Hf2GeO6 (P-3m1)

This crystal was modelled from Hf2ZrO6 (P-3m1; itself made from HfO2 by substitution) by replacing Zr by Ti, then replacing Ti by Ge.

Structure relaxed by PBEsol in the program VASP. Relaxed separately: the machine-learned potential MACE-MPA-0.

Computing times, on virtual CPUs of a shared server
Method | k-points | One run
PBEsol (VASP) | 10×10×4 | 2.1 min on 1 CPU
MACE-MPA-0 | n/a | under 1 s on 1 CPU
One run is the wall time to compute the 9-atom cell from scratch, at fixed geometry with those k-points, plus any analysis of its bands, orbitals and charges, which differs between methods.

A machine-learned potential finds that this structure, once disturbed, distorts and gains at least 214 meV per atom.

The crystal is trigonal (P-3m1). Its primitive cell in extended XYZ format, in Å:
9
Lattice="3.4988 0 0 -1.7494 3.0301 0 0 0 8.5645" pbc="T T T"
O 0 2.02 7.937
O 0 0 6.548
O 0 0 2.017
O 1.749 1.01 0.627
O 1.749 1.01 5.024
O 0 2.02 3.54
Ge 0 0 0
Hf 0 2.02 5.779
Hf 1.749 1.01 2.786

Hf has 8 O at 2.16 to 2.24 Å; Ge has 8 O at 2.02 to 2.12 Å.

Band gap (eV): PBEsol gives 2.18
Formation energy (eV/atom): PBEsol gives −2.765, MACE-MPA-0 gives −2.827
Volume per atom (Å³): PBEsol gives 10.09, MACE-MPA-0 gives 10.37
Bulk modulus (GPa): MACE-MPA-0 gives 232
Harmonic-mean hole mass (m_e): PBEsol gives 0.95

In PBEsol the gap is indirect; the valence edge is mainly O p; the conduction edge is mainly O p and Ge s.

At 0 K, MACE-MPA-0 finds it unstable, with imaginary vibration at the zone centre (down to 89i cm⁻¹).